Crystal record: Pd4Zn2AgSn (P4/mmm)

This crystal was derived from Pd4Zn2InSn (P4/mmm) by replacing In by Ag.

How was it computed?
Structure relaxed by r2SCAN in our DFT code. Relaxed separately: the hybrid HSE06 (our DFT code), PBEsol (our DFT code) and the machine-learned potential PET-OMAD-S.

Computing times, on virtual CPUs of a shared AMD EPYC server
Method | k-points | One run
r2SCAN (our DFT code) | 8×8×6 | 60 s on 1 CPU
r2SCAN (VASP) | 8×8×6 | not given
PBEsol (our DFT code) | 8×8×6 | 45 s on 1 CPU
r2SCAN+SOC (our DFT code) | 8×8×6 | 80 s on 2 CPUs
HSE06 (our DFT code) | 7×7×5 | 53 s on 6 CPUs
PET-OMAD-S | n/a | under 1 s on 1 CPU
One run is the wall time to compute the 8-atom cell from scratch, at fixed geometry with those k-points, plus any analysis of its bands, orbitals and charges, which differs between methods.

A machine-learned potential finds that this structure, once disturbed, distorts and gains at least 6 meV per atom. HSE06 tends to make a metal's bands too wide and its moments too large, so a GGA is often nearer to measurement. The density of states is a broadened average over interpolated bands, and can be 20% or more from the value at the Fermi level itself.

What does the calculation predict?
Method | Formation energy (eV/atom) | Volume per atom (Å³) | Density of states at E_F (states/eV per atom) | Highest phonon at Γ (cm⁻¹)
r2SCAN | −0.417 | 15.48 | 0.39 | n/a
HSE06 | −0.567 | 15.65 | 0.31 | n/a
PBEsol | −0.423 | 15.18 | 0.38 | 207
PET-OMAD-S | −0.428 | 15.14 | n/a | 205

It has no band gap in r2SCAN. It has none in HSE06 either.

What is known of its stability?
At 0 K, PBEsol finds it unstable, with imaginary vibration at the zone centre (down to 30i cm⁻¹).

Where are the atoms?
The crystal is tetragonal (P4/mmm). Its primitive cell in fractional coordinates:
a, b, c = 4.569, 4.569, 5.934 Å; α, β, γ = 90°, 90°, 90°
Zn 0 0 0
Zn 0.5 0.5 0.5
Pd 0 0.5 0.2456
Pd 0 0.5 0.7544
Pd 0.5 0 0.2456
Pd 0.5 0 0.7544
Ag 0 0 0.5
Sn 0.5 0.5 0